Relaxed structures: NiZn

Films of NiZn with (110) faces were cut to different thicknesses. Each has the bulk's composition, and bare surfaces. The in-plane lattice was held at the bulk's, and all atoms relaxed.

The (110) surface of NiZn (P4/mmm), 3.8 Å film, relaxed in PBE (VASP):
4
Lattice="3.2802 0 0 0 3.8417 0 0 0 14.9187" pbc="T T F"
Zn 1.64 0 6.315
Ni 0 1.921 6.726
Ni 0 0 8.193
Zn 1.64 1.921 8.603
